Crystal record: LuYOsMg (F-43m)

LuYOsMg was modelled from LuYOsAg (F-43m; itself made from Lu2OsCd by substitution) by replacing Ag by Mg.

We optimised the atoms and lattice with plane-wave PBEsol in VASP, keeping the symmetry. For comparison we relaxed it with the machine-learned potential PET-MAD-S 1.6, r2SCAN (GPAW) and PBE (ABINIT).

Computing times, on virtual CPUs of a shared server
Method | k-points | One run
PBEsol (VASP) | 9×9×9 | not given
PBE (ABINIT) | 9×9×9 | 2.7 min on 6 CPUs
r2SCAN (GPAW) | 9×9×9 | not given
PET-MAD-S 1.6 | n/a | under 1 s on 1 CPU
One run is the wall time to compute the 4-atom cell from scratch, at fixed geometry with those k-points, plus any analysis of its bands, orbitals and charges, which differs between methods.

The density of states is a broadened average over interpolated bands, and can be 20% or more from the value at the Fermi level itself. The Fermi velocity is from interpolated bands, which at times puts it 10 to 20% too low.

The crystal is cubic (F-43m). Its primitive cell in POSCAR format:
LuYOsMg
1.0
0 3.4566 3.4566
3.4566 0 3.4566
3.4566 3.4566 0
Y Mg Lu Os
1 1 1 1
Direct
0.75 0.75 0.75
0.5 0.5 0.5
0.25 0.25 0.25
0 0 0

Property | PBEsol | PET-MAD-S 1.6 | r2SCAN | PBE
Formation energy (eV/atom) | −0.160 | −0.219 | −0.190 | n/a
Volume per atom (Å³) | 20.65 | 21.32 | 21.29 | 21.48
Bulk modulus (GPa) | 96 | 84 | n/a | n/a
Density of states at E_F (states/eV per atom) | 0.59 | n/a | 0.58 | 0.63
Shear modulus (GPa) | 31 | 29 | n/a | n/a
Debye temperature from elasticity (K) | 220 | 213 | n/a | n/a
Highest phonon at Γ (cm⁻¹) | 269 | 274 | n/a | n/a
Mean Fermi velocity (10⁵ m/s) | 4.6 | n/a | 4.6 | 4.3

It has no band gap in PBEsol.

At 0 K, PBEsol finds no imaginary vibration at the zone centre.